Relaxed structures: Ca5ZnO6

In Ca5ZnO6, one Ca atom in 20 (site 3 of 3) was replaced by Na, In or Bi. All runs used one cell of 48 atoms, in which the atoms and the lattice relaxed.

Ca5ZnO6 (C2/m), relaxed in r2SCAN+D4:
{"group": "C2/m", "cell": {"a": 5.755, "b": 9.984, "c": 5.744, "beta": 109.36}, "sites": [["Ca", "2a", 0, 0, 0], ["Ca", "4g", 0, 0.336, 0], ["Ca", "4h", 0, 0.1672, 0.5], ["O", "4i", 0.2412, 0.5, 0.2582], ["O", "8j", 0.2445, 0.338, 0.7465], ["Zn", "2d", 0, 0.5, 0.5]]}

Na substituting for Ca (site 3 of 3) in Ca5ZnO6 (C2/m), 1 in 20, spin-polarized, relaxed in r2SCAN:
48
Lattice="4.7691 5.0246 -5.401 4.7691 -5.0246 -5.401 -6.7523 -5.0246 -5.4385" pbc="T T T"
Ca 1.831 -3.331 -13.543
O -0.108 -6.635 -12.218
O 2.884 -5.027 -12.233
O -0.066 -3.374 -12.164
O 2.797 -1.627 -12.182
Ca 0.878 -5.01 -10.799
Ca -1.947 -3.376 -10.801
Ca 3.802 -3.38 -10.849
Ca 0.9 -1.664 -10.81
Ca 6.687 -1.654 -10.811
O -1.036 -8.37 -9.506
O 1.878 -6.651 -9.469
O 1.949 -3.421 -9.468
O -0.988 -1.545 -9.455
O -1.156 -5.065 -9.417
O 4.783 -1.61 -9.433
O 1.791 -0.003 -9.418
O 7.528 0.002 -9.388
Zn 2.728 -4.902 -8.173
Ca -0.047 -6.694 -8.125
Zn -2.822 -4.902 -8.077
Na -0.047 -3.351 -8.125
Ca 5.713 -3.357 -8.106
Ca -2.902 -1.687 -8.121
Ca 2.807 -1.687 -8.128
Zn -0.047 -0.2 -8.125
Zn 5.713 -0.093 -8.106
Ca 2.843 1.693 -8.107
O 1.062 -5.065 -6.832
O -4.767 -5.026 -6.832
O -2.043 -3.421 -6.782
O 3.756 -3.406 -6.808
O 0.894 -1.545 -6.794
O 3.899 0.002 -6.825
O 0.941 1.68 -6.744
O 3.836 3.326 -6.709
Ca -0.973 -5.01 -5.451
Ca 4.753 -5.016 -5.41
Ca -3.896 -3.38 -5.401
Ca 1.853 -3.376 -5.449
Ca -0.994 -1.664 -5.44
Ca 4.739 -1.654 -5.402
Ca 1.904 0.009 -5.401
O -0.029 -3.374 -4.086
O 2.822 -1.699 -4.102
O -0.097 -0.001 -4.017
O 2.902 1.619 -4.003
Ca 0.944 -1.696 -2.705

Na substituting for Ca (site 3 of 3) in Ca5ZnO6 (C2/m), 1 in 20, spin-polarized, relaxed in PBEsol:
48
Lattice="4.7581 4.9954 -5.3823 4.7581 -4.9954 -5.3823 -6.7193 -4.9954 -5.4043" pbc="T T T"
Ca 1.841 -3.313 -13.482
O -0.09 -6.604 -12.159
O 2.869 -4.996 -12.167
O -0.049 -3.347 -12.107
O 2.802 -1.618 -12.133
Ca 0.89 -4.98 -10.751
Ca 3.802 -3.363 -10.802
Ca 0.909 -1.649 -10.762
Ca 6.675 -1.647 -10.769
Ca -1.925 -3.357 -10.75
O -1.017 -8.322 -9.453
O 1.884 -6.614 -9.424
O -1.125 -5.04 -9.388
O 1.955 -3.394 -9.433
O 4.775 -1.609 -9.398
O -0.976 -1.538 -9.412
O 1.816 -0.001 -9.39
O 7.521 0.001 -9.362
Ca -0.036 -6.653 -8.087
Zn 2.714 -4.878 -8.132
Na -0.036 -3.328 -8.087
Ca 5.702 -3.344 -8.076
Ca -2.879 -1.675 -8.079
Ca 2.807 -1.675 -8.096
Zn -0.036 -0.182 -8.087
Zn 5.702 -0.093 -8.076
Ca 2.845 1.682 -8.075
Zn -2.787 -4.878 -8.042
O -4.766 -4.997 -6.776
O 1.053 -5.04 -6.787
O 3.75 -3.381 -6.78
O 0.903 -1.538 -6.762
O 3.884 0.001 -6.791
O -2.028 -3.394 -6.742
O 0.945 1.668 -6.721
O 3.829 3.299 -6.683
Ca -0.962 -4.98 -5.423
Ca 4.74 -4.989 -5.393
Ca -3.874 -3.363 -5.373
Ca 1.852 -3.357 -5.425
Ca -0.981 -1.649 -5.412
Ca 4.73 -1.647 -5.383
Ca 1.907 0.006 -5.377
O -0.024 -3.347 -4.067
O 2.818 -1.696 -4.087
O -0.065 -0.001 -4.016
O 2.897 1.614 -3.99
Ca 0.944 -1.681 -2.694

Na substituting for Ca (site 3 of 3) in Ca5ZnO6 (C2/m), 1 in 20, spin-polarized, relaxed in r2SCAN+D4:
48
Lattice="4.7598 5.0098 -5.3887 4.7598 -5.0098 -5.3887 -6.7346 -5.0098 -5.4221" pbc="T T T"
Ca 1.833 -3.323 -13.509
O -0.1 -6.619 -12.181
O 2.878 -5.013 -12.2
O 2.791 -1.622 -12.153
O -0.069 -3.37 -12.139
Ca 0.88 -4.997 -10.771
Ca -1.942 -3.363 -10.769
Ca 3.794 -3.37 -10.82
Ca 0.9 -1.662 -10.779
Ca 6.673 -1.65 -10.784
O -1.024 -8.351 -9.474
O 1.88 -6.632 -9.443
O -1.15 -5.048 -9.392
O 1.945 -3.413 -9.444
O 4.771 -1.61 -9.415
O -0.984 -1.543 -9.433
O 1.793 -0.003 -9.397
O 7.516 0.004 -9.369
Zn 2.73 -4.903 -8.152
Ca -0.044 -6.674 -8.104
Zn -2.819 -4.903 -8.056
Na -0.044 -3.34 -8.104
Ca 5.703 -3.342 -8.087
Ca -2.892 -1.683 -8.1
Ca 2.804 -1.683 -8.108
Zn -0.044 -0.182 -8.104
Zn 5.703 -0.065 -8.087
Ca 2.838 1.687 -8.088
O -4.749 -5.012 -6.815
O 1.061 -5.048 -6.816
O -2.033 -3.413 -6.764
O 3.754 -3.391 -6.787
O 0.895 -1.543 -6.775
O 3.89 0.004 -6.806
O 0.936 1.668 -6.734
O 3.824 3.324 -6.701
Ca -0.968 -4.997 -5.437
Ca 4.744 -5 -5.397
Ca -3.883 -3.37 -5.388
Ca 1.853 -3.363 -5.438
Ca -0.989 -1.662 -5.429
Ca 4.733 -1.65 -5.39
Ca 1.902 0.01 -5.389
O -0.02 -3.37 -4.068
O 2.822 -1.685 -4.085
O -0.099 -0.003 -4.004
O 2.892 1.619 -3.999
Ca 0.943 -1.688 -2.699

In substituting for Ca (site 3 of 3) in Ca5ZnO6 (C2/m), 1 in 20, relaxed in r2SCAN:
48
Lattice="4.8032 5.0162 -5.4336 4.8032 -5.0162 -5.4336 -6.7598 -5.0162 -5.4354" pbc="T T T"
Ca 1.887 -3.343 -13.581
O 2.912 -5.013 -12.261
O -0.057 -6.641 -12.244
O -0.061 -3.392 -12.242
O 2.833 -1.634 -12.239
Ca 0.934 -5.016 -10.865
Ca -1.956 -3.373 -10.862
Ca 3.832 -3.373 -10.871
Ca 0.932 -1.645 -10.86
Ca 6.72 -1.649 -10.86
O -0.962 -8.408 -9.485
O 1.926 -6.65 -9.497
O -1.066 -5.023 -9.457
O 1.936 -3.395 -9.486
O -0.972 -1.616 -9.495
O 4.816 -1.625 -9.493
O 1.847 0.003 -9.476
O 7.618 0.002 -9.468
Ca -0.022 -6.688 -8.152
Zn 2.89 -5.054 -8.161
In -0.022 -3.334 -8.152
Ca 5.759 -3.335 -8.151
Ca -2.912 -1.678 -8.152
Ca 2.868 -1.678 -8.151
Zn -0.022 0.047 -8.152
Zn 5.759 0.001 -8.151
Ca 2.872 1.673 -8.155
Zn -2.934 -5.054 -8.142
O -4.774 -5.02 -6.836
O 1.022 -5.023 -6.846
O -1.98 -3.395 -6.817
O 3.824 -3.37 -6.794
O 0.928 -1.616 -6.808
O 3.901 0.002 -6.833
O 0.918 1.624 -6.818
O 3.81 3.395 -6.818
Ca -0.978 -5.016 -5.439
Ca 4.796 -5.007 -5.441
Ca -3.876 -3.373 -5.432
Ca 1.912 -3.373 -5.441
Ca -0.976 -1.645 -5.443
Ca 4.798 -1.649 -5.441
Ca 1.92 0.009 -5.427
O 0.016 -3.392 -4.061
O 2.906 -1.621 -4.05
O 2.892 1.646 -4.074
O -0.074 -0.004 -4.033
Ca 0.956 -1.683 -2.717

In substituting for Ca (site 3 of 3) in Ca5ZnO6 (C2/m), 1 in 20, relaxed in PBEsol:
48
Lattice="4.7813 4.9907 -5.4084 4.7813 -4.9907 -5.4084 -6.7269 -4.9907 -5.4083" pbc="T T T"
Ca 1.88 -3.328 -13.516
O -0.051 -6.613 -12.182
O 2.889 -4.987 -12.193
O -0.058 -3.37 -12.183
O 2.824 -1.632 -12.179
Ca 0.931 -4.99 -10.813
Ca -1.947 -3.358 -10.809
Ca 3.815 -3.356 -10.819
Ca 0.928 -1.636 -10.807
Ca 6.689 -1.639 -10.809
O 1.917 -6.623 -9.455
O -0.968 -1.62 -9.453
O 4.791 -1.623 -9.451
O -0.956 -8.362 -9.44
O -1.047 -4.994 -9.417
O 1.919 -3.37 -9.443
O 1.851 0.004 -9.44
O 7.596 0.003 -9.433
Ca -0.021 -6.651 -8.113
Zn -2.923 -5.043 -8.1
Zn 2.881 -5.043 -8.125
In -0.021 -3.315 -8.113
Ca 5.733 -3.316 -8.113
Ca -2.897 -1.671 -8.114
Ca 2.855 -1.671 -8.111
Zn 5.733 0.006 -8.113
Zn -0.021 0.06 -8.113
Ca 2.86 1.662 -8.117
O -4.758 -4.995 -6.796
O 1.005 -4.994 -6.808
O -1.96 -3.37 -6.782
O 3.815 -3.341 -6.753
O 0.927 -1.62 -6.773
O 3.871 0.003 -6.793
O 0.915 1.619 -6.785
O 3.793 3.374 -6.786
Ca -0.973 -4.99 -5.412
Ca 4.774 -4.981 -5.417
Ca -3.856 -3.356 -5.406
Ca 1.906 -3.358 -5.416
Ca -0.97 -1.636 -5.418
Ca 4.778 -1.639 -5.417
Ca 1.912 0.009 -5.4
O 2.871 1.649 -4.063
O 0.016 -3.37 -4.042
O 2.892 -1.616 -4.031
O -0.065 -0.004 -4.021
Ca 0.952 -1.675 -2.704

In substituting for Ca (site 3 of 3) in Ca5ZnO6 (C2/m), 1 in 20, relaxed in r2SCAN+D4:
48
Lattice="4.7921 5.0035 -5.4205 4.7921 -5.0035 -5.4205 -6.7432 -5.0035 -5.4214" pbc="T T T"
Ca 1.883 -3.334 -13.548
O -0.057 -6.625 -12.214
O 2.906 -5.001 -12.23
O -0.058 -3.381 -12.21
O 2.828 -1.631 -12.208
Ca 0.933 -5.004 -10.837
Ca -1.949 -3.364 -10.836
Ca 3.825 -3.363 -10.846
Ca 0.931 -1.641 -10.834
Ca 6.706 -1.646 -10.834
O -0.961 -8.385 -9.463
O 1.922 -6.635 -9.475
O 1.934 -3.387 -9.463
O -0.969 -1.609 -9.47
O 4.806 -1.622 -9.47
O 1.843 0.002 -9.453
O -1.062 -5.011 -9.435
O 7.601 0.002 -9.445
Ca -0.021 -6.672 -8.131
Zn -2.929 -5.034 -8.123
Zn 2.886 -5.034 -8.14
In -0.021 -3.327 -8.131
Ca 5.746 -3.327 -8.131
Ca -2.904 -1.673 -8.131
Ca 2.862 -1.673 -8.132
Zn -0.021 0.04 -8.131
Zn 5.746 -0.002 -8.131
Ca 2.866 1.67 -8.135
O -4.763 -5.007 -6.819
O 1.019 -5.011 -6.828
O -1.976 -3.387 -6.8
O 3.813 -3.364 -6.781
O 0.926 -1.609 -6.793
O 3.892 0.002 -6.816
O 0.918 1.622 -6.8
O 3.803 3.384 -6.798
Ca -0.976 -5.004 -5.425
Ca 4.784 -4.994 -5.428
Ca -3.868 -3.363 -5.416
Ca 1.907 -3.364 -5.427
Ca -0.974 -1.641 -5.428
Ca 4.787 -1.646 -5.428
Ca 1.916 0.009 -5.413
O 0.015 -3.381 -4.053
O 2.888 1.639 -4.06
O 2.897 -1.619 -4.043
O -0.072 -0.003 -4.023
Ca 0.954 -1.68 -2.71

Bi substituting for Ca (site 3 of 3) in Ca5ZnO6 (C2/m), 1 in 20, relaxed in r2SCAN:
48
Lattice="4.8197 5.0689 -5.4791 4.8197 -5.0689 -5.4791 -6.8066 -5.0689 -5.5017" pbc="T T T"
Ca 1.883 -3.404 -13.726
O 2.989 -5.059 -12.437
O -0.092 -3.452 -12.415
O 2.784 -1.641 -12.377
O -0.021 -6.759 -12.335
Ca -1.951 -6.711 -10.995
Ca 0.971 -5.075 -11.034
Ca 3.822 -3.389 -10.96
Ca 0.873 -1.649 -10.955
Ca 6.697 -1.642 -10.949
Ca 3.775 -0.006 -10.911
O -0.902 -5.073 -9.669
O 1.873 -3.315 -9.708
O -1.085 -1.719 -9.702
O -0.965 -8.486 -9.562
O 1.962 -6.71 -9.568
O 4.767 -1.69 -9.609
O 7.656 0.001 -9.551
O 1.757 0.01 -9.508
Zn 3.052 -5.336 -8.325
Ca -2.96 -1.719 -8.267
Ca -0.037 -6.725 -8.233
Bi -0.037 -3.398 -8.233
Ca 5.776 -3.338 -8.221
Ca 2.886 -1.719 -8.199
Zn 5.776 0.14 -8.221
Zn -0.037 0.284 -8.233
Ca 2.863 1.665 -8.219
Zn -3.126 -5.336 -8.141
O -4.832 -5.081 -6.912
O 3.897 0.001 -6.892
O 0.892 1.652 -6.903
O 3.806 3.428 -6.911
O 0.828 -5.073 -6.796
O -1.947 -3.315 -6.757
O 3.902 -3.327 -6.77
O 1.012 -1.719 -6.764
Ca 4.801 -5.057 -5.496
Ca -3.896 -3.389 -5.505
Ca 1.943 -3.432 -5.48
Ca -0.947 -1.649 -5.511
Ca 1.932 0.012 -5.467
Ca 4.79 1.637 -5.484
O 2.831 1.742 -4.194
O 0.019 -3.452 -4.05
O 2.927 -1.641 -4.053
O -0.061 -0.012 -4.074
Ca 0.957 -1.724 -2.742

Bi substituting for Ca (site 3 of 3) in Ca5ZnO6 (C2/m), 1 in 20, relaxed in PBEsol:
48
Lattice="4.8015 5.0368 -5.452 4.8015 -5.0368 -5.452 -6.7732 -5.0368 -5.4677" pbc="T T T"
Ca 1.882 -3.378 -13.65
O 2.96 -5.027 -12.354
O -0.018 -6.72 -12.266
O -0.078 -3.417 -12.336
O 2.787 -1.628 -12.313
Ca 0.962 -5.042 -10.967
Ca -1.943 -6.676 -10.938
Ca 3.812 -3.369 -10.905
Ca 0.885 -1.637 -10.904
Ca 6.681 -1.64 -10.89
Ca 3.775 -0.005 -10.861
O -0.916 -5.048 -9.617
O 1.88 -3.302 -9.641
O -1.068 -1.712 -9.643
O 4.756 -1.684 -9.562
O -0.961 -8.426 -9.518
O 1.951 -6.665 -9.515
O 1.778 0.01 -9.474
O 7.648 -0.002 -9.516
Zn 3.04 -5.274 -8.263
Ca -0.032 -6.681 -8.188
Bi -0.032 -3.359 -8.188
Ca 5.755 -3.322 -8.18
Ca -2.943 -1.702 -8.215
Ca 2.88 -1.702 -8.16
Zn 5.755 0.121 -8.18
Zn -0.032 0.277 -8.188
Ca 2.855 1.659 -8.177
Zn -3.104 -5.274 -8.113
O -4.812 -5.045 -6.868
O 0.897 1.647 -6.858
O 3.798 3.401 -6.867
O 0.852 -5.048 -6.759
O 3.876 -3.323 -6.755
O 3.863 -0.002 -6.844
O -1.944 -3.302 -6.734
O 1.005 -1.712 -6.732
Ca 4.787 -5.028 -5.469
Ca -3.875 -3.369 -5.47
Ca -0.949 -1.637 -5.472
Ca 4.773 1.623 -5.46
Ca 1.936 -3.413 -5.448
Ca 1.922 0.009 -5.439
O 2.833 1.714 -4.153
O -0.054 -0.008 -4.056
O 0.015 -3.417 -4.04
O 2.912 -1.636 -4.041
Ca 0.954 -1.713 -2.728

Bi substituting for Ca (site 3 of 3) in Ca5ZnO6 (C2/m), 1 in 20, relaxed in r2SCAN+D4:
48
Lattice="4.8132 5.0491 -5.4687 4.8132 -5.0491 -5.4687 -6.7866 -5.0491 -5.4818" pbc="T T T"
Ca 1.889 -3.387 -13.69
O 2.986 -5.039 -12.401
O -0.079 -3.433 -12.377
O -0.022 -6.722 -12.315
O 2.792 -1.634 -12.346
Ca -1.943 -6.69 -10.965
Ca 0.977 -5.054 -11.004
Ca 3.825 -3.374 -10.938
Ca 0.885 -1.643 -10.936
Ca 6.696 -1.64 -10.927
Ca 3.776 -0.005 -10.887
O 1.885 -3.306 -9.68
O -1.067 -1.704 -9.668
O -0.897 -5.058 -9.649
O 4.775 -1.673 -9.577
O -0.958 -8.454 -9.539
O 1.961 -6.683 -9.545
O 1.767 0.01 -9.49
O 7.651 -0.002 -9.535
Zn 3.05 -5.287 -8.292
Ca -0.03 -6.702 -8.211
Bi -0.03 -3.383 -8.211
Ca 5.77 -3.33 -8.205
Ca -2.944 -1.71 -8.24
Ca 2.883 -1.71 -8.183
Zn 5.77 0.104 -8.205
Zn -0.03 0.263 -8.211
Ca 2.864 1.662 -8.201
Zn -3.111 -5.287 -8.131
O -4.817 -5.057 -6.89
O 3.889 -0.002 -6.874
O 0.898 1.644 -6.883
O 3.805 3.412 -6.891
O 0.837 -5.058 -6.774
O 3.886 -3.329 -6.77
O 1.006 -1.704 -6.755
O -1.945 -3.306 -6.742
Ca 4.795 -5.039 -5.484
Ca -3.885 -3.374 -5.485
Ca 1.938 -3.419 -5.463
Ca -0.945 -1.643 -5.487
Ca 1.931 0.01 -5.456
Ca 4.788 1.631 -5.477
O 2.84 1.72 -4.171
O -0.056 -0.008 -4.064
O 0.018 -3.433 -4.045
O 2.922 -1.637 -4.05
Ca 0.957 -1.719 -2.736
